Relaxed structures: GaVC2

Films of GaVC2 with (11-20) faces were cut to different thicknesses. Each has the bulk's composition, and bare surfaces. Indices refer to the conventional cell of the ordered crystal (P63mc). The in-plane lattice was held at the bulk's, and all atoms relaxed.

GaVC2 (P63mc), relaxed in PBEsol (GPAW):
{"group": "P6_3mc", "cell": {"a": 3.283, "c": 10.428}, "sites": [["C", "2a", 0, 0, 0.4888], ["C", "2b", "1/3", "2/3", 0.2603], ["Ga", "2a", 0, 0, 0.1925], ["V", "2b", "1/3", "2/3", 0.4344]]}

The (11-20) surface of GaVC2 (P63mc), 4.9 Å film, relaxed in PBEsol (GPAW):
24
Lattice="10.4277 0 0 0 5.6865 0 0 0 16.2812" pbc="T T F"
C 7.599 0.955 6.502
C 2.385 4.732 6.502
V 5.829 0.973 6.567
C 5.374 2.785 6.571
C 0.16 2.901 6.571
V 0.615 4.714 6.567
Ga 8.614 2.627 6.688
Ga 3.401 3.059 6.688
C 0.03 0.039 8.141
Ga 3.118 0.058 8.141
V 0.711 1.906 8.141
C 2.541 1.976 8.141
C 7.754 3.71 8.141
V 5.925 3.78 8.141
C 5.244 5.648 8.141
Ga 8.331 5.628 8.141
Ga 8.614 2.627 9.594
Ga 3.401 3.059 9.594
V 5.829 0.973 9.714
C 5.374 2.785 9.71
C 0.16 2.901 9.71
V 0.615 4.714 9.714
C 7.599 0.955 9.78
C 2.385 4.732 9.78

The (11-20) surface of GaVC2 (P63mc), 6.6 Å film, relaxed in PBEsol (GPAW):
32
Lattice="10.4277 0 0 0 5.6865 0 0 0 17.9218" pbc="T T F"
V 5.821 0.979 6.505
C 7.594 0.981 6.465
V 0.607 4.708 6.505
C 2.38 4.706 6.465
C 5.372 2.794 6.653
C 0.158 2.892 6.653
Ga 8.607 2.637 6.777
Ga 3.393 3.05 6.777
Ga 3.17 0.04 8.052
C 5.308 0.001 8.084
Ga 8.384 5.647 8.052
C 0.094 5.686 8.084
V 0.691 1.893 8.183
C 2.521 1.939 8.159
C 7.735 3.748 8.159
V 5.904 3.793 8.183
V 5.904 0.95 9.739
V 0.691 4.736 9.739
C 7.735 0.904 9.763
C 0.094 2.842 9.838
C 5.308 2.844 9.838
C 2.521 4.782 9.763
Ga 8.384 2.804 9.869
Ga 3.17 2.883 9.869
Ga 3.393 0.207 11.145
Ga 8.607 5.48 11.145
C 0.158 0.049 11.269
C 5.372 5.637 11.269
V 0.607 1.865 11.416
V 5.821 3.822 11.416
C 2.38 1.862 11.456
C 7.594 3.824 11.456

The (11-20) surface of GaVC2 (P63mc), 8.2 Å film, relaxed in PBEsol (GPAW):
40
Lattice="10.4277 0 0 0 5.6865 0 0 0 19.5624" pbc="T T F"
V 5.817 0.975 6.544
C 7.584 0.983 6.496
V 0.603 4.712 6.544
C 2.37 4.704 6.496
C 5.365 2.789 6.617
C 0.152 2.898 6.617
Ga 8.604 2.645 6.737
Ga 3.39 3.041 6.737
Ga 3.162 0.02 8.108
V 0.7 1.885 8.145
C 2.525 1.921 8.112
V 5.914 3.802 8.145
C 7.739 3.766 8.112
Ga 8.376 5.666 8.108
C 5.293 0.001 8.15
C 0.079 5.685 8.15
C 7.725 0.947 9.781
V 5.896 0.953 9.781
C 0.143 2.845 9.781
Ga 3.237 2.844 9.781
C 5.356 2.841 9.781
Ga 8.451 2.843 9.781
V 0.682 4.733 9.781
C 2.511 4.739 9.781
C 5.293 0.001 11.412
V 0.7 1.885 11.418
V 5.914 3.802 11.418
C 0.079 5.685 11.412
Ga 3.162 0.02 11.454
C 2.525 1.921 11.45
C 7.739 3.766 11.45
Ga 8.376 5.666 11.454
Ga 8.604 2.645 12.825
Ga 3.39 3.041 12.825
C 5.365 2.789 12.945
C 0.152 2.898 12.945
V 5.817 0.975 13.019
V 0.603 4.712 13.019
C 7.584 0.983 13.067
C 2.37 4.704 13.067
